Relaxed structures from a DFT study of C on Te's site in GeTe (R3m)

They can include metastable forms and reference structures, such as a clean host or a free molecule. Learned potentials proposed many of the starting structures, and made any amorphous part.

A periodic cell (CGe25Te24, charge -2), relaxed in HSE06:
50
Lattice="0 0 -10.8076 10.4285 6.0209 -3.6025 0 -12.0418 -3.6025" pbc="T T T"
Ge 2.11 -8.498 -14.433
Ge 8.642 -5.135 -14.351
Ge 10.419 -1.199 -14.377
Te 2.139 -6.031 -12.963
Te 8.349 4.804 -12.997
Te 0.02 -9.655 -12.935
Te 6.319 -6.059 -12.893
Te 4.219 -2.41 -12.944
Te 8.388 -2.443 -12.924
Te 6.293 1.193 -12.947
Ge 2.034 -3.606 -10.886
Ge 8.357 -0.014 -10.886
Ge 6.308 -3.643 -10.791
Ge 4.138 0.027 -10.833
Ge 6.235 3.581 -10.792
Ge 4.158 -7.292 -10.748
Ge 10.312 4.006 -10.749
C 10.186 5.866 -9.82
Te 6.291 -1.179 -9.358
Te 2.065 -8.473 -9.278
Te 0.024 -4.792 -9.335
Te 4.18 -4.815 -9.32
Te 8.396 -4.807 -9.342
Te 2.095 -1.202 -9.33
Te 4.176 2.389 -9.294
Te 8.357 2.45 -9.293
Ge 9.114 5.246 -8.164
Ge 2.099 -6.036 -7.289
Ge 6.251 -6.029 -7.266
Ge 8.335 -2.477 -7.287
Ge 0.01 -9.558 -7.169
Ge 4.189 -2.448 -7.171
Ge 6.209 1.197 -7.141
Ge 1.421 0.805 -6.965
Te 0.04 -7.21 -5.739
Te 4.199 -7.216 -5.743
Te 2.095 -3.587 -5.721
Te 6.309 -3.634 -5.735
Te 4.138 -0.025 -5.674
Te 8.37 -0.024 -5.718
Te 6.254 3.591 -5.667
Ge 4.317 2.475 -3.794
Ge 4.179 -4.822 -3.686
Ge 6.264 -1.214 -3.69
Ge 8.347 2.382 -3.661
Ge 0.014 -4.783 -3.589
Ge 2.168 -1.263 -3.565
Te 0.052 -2.401 -2.131
Te 2.116 1.2 -2.097
Ge 0.065 0.019 -0.108

A periodic cell (CGe25Te24), relaxed in HSE06:
50
Lattice="0 0 -10.8076 10.4285 6.0209 -3.6025 0 -12.0418 -3.6025" pbc="T T T"
Te 10.421 -3.602 -16.651
Te 8.366 -7.206 -16.428
Ge 6.418 -8.313 -14.599
Ge 10.423 -1.196 -14.433
Ge 8.381 2.467 -14.408
Ge 8.455 -5.15 -13.843
Te 2.052 -6.011 -12.998
Te 4.2 -2.409 -13.011
Te 6.28 1.233 -13.031
Te 4.09 -9.649 -12.915
Te 6.093 -6.043 -12.889
Te 8.375 -2.362 -12.847
C 9.518 -6.179 -12.356
Ge 10.228 -4.487 -11.364
Ge 2.316 -10.692 -11.1
Ge 8.436 -7.132 -10.904
Ge 2.104 -3.645 -10.893
Ge 4.088 -0.014 -10.908
Ge 4.128 -7.234 -10.775
Ge 6.222 -3.594 -10.844
Ge 8.366 -0.044 -10.85
Ge 10.238 4.473 -10.074
Te 2.07 -8.439 -9.353
Te 0.04 -4.795 -9.4
Te 8.312 -4.809 -9.368
Te 2.091 -1.209 -9.44
Te 6.239 -1.156 -9.382
Te 6.191 -8.439 -9.284
Te 4.179 -4.796 -9.346
Te 8.364 2.545 -9.312
Ge 8.351 -2.34 -7.285
Ge 6.353 -6.013 -7.188
Ge 2.018 -5.935 -7.231
Ge 4.204 -2.442 -7.233
Ge 6.308 1.204 -7.236
Te 4.209 -7.215 -5.865
Te 0.021 -7.217 -5.792
Te 6.302 -3.564 -5.766
Te 4.21 0.038 -5.795
Te 8.377 0.028 -5.769
Te 10.419 3.623 -5.813
Te 2.102 -3.535 -5.695
Ge 0.017 -4.927 -3.814
Ge 4.278 2.428 -3.783
Ge 2.002 -8.435 -3.676
Ge 4.038 -4.814 -3.742
Ge 6.33 -1.263 -3.7
Ge 2.14 -1.242 -3.596
Te 2.037 1.172 -2.188
Ge 0.188 0.064 -0.227

A periodic cell (CGe25Te24, charge -1, net moment 1 μB), relaxed in DD-RSH-CAM:
50
Lattice="0 0 -10.8076 10.4285 6.0209 -3.6025 0 -12.0418 -3.6025" pbc="T T T"
Te 10.395 -3.611 -16.611
Te 8.358 -7.206 -16.447
Ge 6.409 -8.332 -14.592
Ge 10.416 -1.195 -14.442
Ge 8.492 -5.104 -13.926
Te 2.063 -6.018 -12.975
Te 4.196 -2.414 -12.964
Te 6.273 1.218 -12.982
Te 4.107 -9.653 -12.88
Te 6.106 -6.04 -12.874
Te 8.365 -2.368 -12.843
C 9.676 -6.074 -12.506
Ge 10.284 -4.422 -11.403
Ge 2.273 -10.722 -11.091
Ge 8.509 -7.053 -11.11
Ge 2.075 -3.639 -10.924
Ge 4.071 -0.025 -10.924
Ge 8.366 -0.029 -10.857
Ge 4.133 -7.267 -10.781
Ge 6.236 -3.617 -10.816
Ge 10.318 4.508 -10.16
Te 0.028 -4.804 -9.365
Te 2.078 -1.21 -9.414
Te 6.233 -1.147 -9.351
Te 2.032 -8.463 -9.322
Te 6.212 -8.422 -9.266
Te 4.153 -4.815 -9.314
Te 8.313 -4.813 -9.33
Te 8.371 2.518 -9.313
Ge 8.343 -2.369 -7.32
Ge 2.021 -5.973 -7.223
Ge 6.307 -6.037 -7.232
Ge 4.206 -2.446 -7.243
Ge 6.291 1.225 -7.241
Te 2.055 -10.847 -5.755
Te 4.171 -7.217 -5.771
Te 4.175 0.022 -5.768
Te 10.409 3.623 -5.782
Te 0 -7.242 -5.746
Te 6.288 -3.583 -5.742
Te 2.085 -3.539 -5.681
Te 8.353 0.013 -5.748
Ge 0.009 -4.902 -3.793
Ge 4.306 2.46 -3.805
Ge 1.992 -8.46 -3.674
Ge 4.063 -4.813 -3.742
Ge 6.311 -1.256 -3.717
Ge 2.126 -1.262 -3.574
Ge 8.365 2.439 -3.615
Ge 0.174 0.067 -0.24

A periodic cell (CGe25Te24, charge -2), relaxed in DD-RSH-CAM:
50
Lattice="0 0 -10.8076 10.4285 6.0209 -3.6025 0 -12.0418 -3.6025" pbc="T T T"
Ge 8.641 -5.128 -14.359
Ge 10.419 -1.2 -14.392
Te 2.138 -6.032 -12.95
Te 8.346 4.802 -12.983
Te 0.018 -9.653 -12.916
Te 6.321 -6.053 -12.878
Te 4.216 -2.41 -12.932
Te 8.382 -2.448 -12.914
Te 6.289 1.192 -12.927
Ge 2.031 -3.604 -10.903
Ge 8.357 -0.01 -10.9
Ge 4.16 -7.288 -10.768
Ge 6.308 -3.646 -10.805
Ge 4.137 0.026 -10.847
Ge 6.234 3.58 -10.806
Ge 10.317 4.003 -10.757
C 10.188 5.867 -9.82
Te 2.07 -8.479 -9.268
Te 0.026 -4.792 -9.321
Te 4.177 -4.813 -9.306
Te 8.392 -4.819 -9.323
Te 2.095 -1.205 -9.311
Te 6.289 -1.18 -9.345
Te 4.175 2.389 -9.282
Te 8.362 2.449 -9.277
Ge 9.129 5.254 -8.168
Ge 2.099 -6.04 -7.306
Ge 6.248 -6.027 -7.277
Ge 8.336 -2.48 -7.304
Ge 0.005 -9.564 -7.185
Ge 4.189 -2.448 -7.186
Ge 6.214 1.197 -7.162
Ge 1.429 0.808 -6.971
Te 0.039 -7.213 -5.727
Te 4.197 -7.219 -5.723
Te 2.088 -3.59 -5.711
Te 6.31 -3.633 -5.72
Te 4.135 -0.019 -5.664
Te 8.37 -0.028 -5.704
Te 6.274 3.603 -5.663
Ge 4.32 2.477 -3.809
Ge 4.184 -4.824 -3.7
Ge 6.261 -1.212 -3.706
Ge 8.347 2.379 -3.672
Ge 2.108 -8.499 -3.639
Ge 0.011 -4.782 -3.603
Ge 2.16 -1.264 -3.581
Te 0.039 -2.398 -2.113
Te 2.117 1.2 -2.085
Ge 0.067 0.021 -0.118

A periodic cell (CGe25Te24), relaxed in DD-RSH-CAM:
50
Lattice="0 0 -10.8076 10.4285 6.0209 -3.6025 0 -12.0418 -3.6025" pbc="T T T"
Te 10.413 -3.605 -16.637
Te 8.391 -7.196 -16.425
Ge 6.396 -8.335 -14.612
Ge 10.418 -1.205 -14.449
Ge 8.461 -5.134 -13.868
Te 2.058 -6.012 -12.977
Te 4.2 -2.412 -12.994
Te 6.282 1.228 -13.009
Te 4.117 -9.64 -12.912
Te 6.085 -6.041 -12.872
Te 8.371 -2.367 -12.843
C 9.554 -6.151 -12.393
Ge 10.247 -4.461 -11.369
Ge 2.283 -10.71 -11.123
Ge 8.434 -7.113 -10.956
Ge 2.114 -3.642 -10.913
Ge 4.087 -0.013 -10.925
Ge 8.355 -0.03 -10.854
Ge 4.119 -7.247 -10.78
Ge 6.23 -3.6 -10.846
Ge 10.262 4.476 -10.097
Te 0.048 -4.797 -9.399
Te 2.089 -1.209 -9.427
Te 6.235 -1.147 -9.358
Te 2.047 -8.457 -9.332
Te 6.192 -8.431 -9.266
Te 4.181 -4.808 -9.327
Te 8.315 -4.801 -9.336
Te 8.359 2.527 -9.298
Ge 4.205 -2.44 -7.252
Ge 8.361 -2.339 -7.305
Ge 2.017 -5.955 -7.248
Ge 6.363 -6.015 -7.208
Ge 6.299 1.208 -7.242
Te 2.051 -10.854 -5.769
Te 0.013 -7.238 -5.778
Te 4.204 -7.217 -5.828
Te 6.308 -3.562 -5.763
Te 4.182 0.029 -5.771
Te 10.411 3.624 -5.79
Te 2.088 -3.532 -5.686
Te 8.367 0.03 -5.749
Ge 0.015 -4.914 -3.821
Ge 4.273 2.429 -3.791
Ge 2.004 -8.436 -3.684
Ge 4.043 -4.822 -3.738
Ge 6.322 -1.265 -3.725
Ge 2.142 -1.245 -3.601
Ge 8.395 2.469 -3.619
Ge 0.179 0.059 -0.23
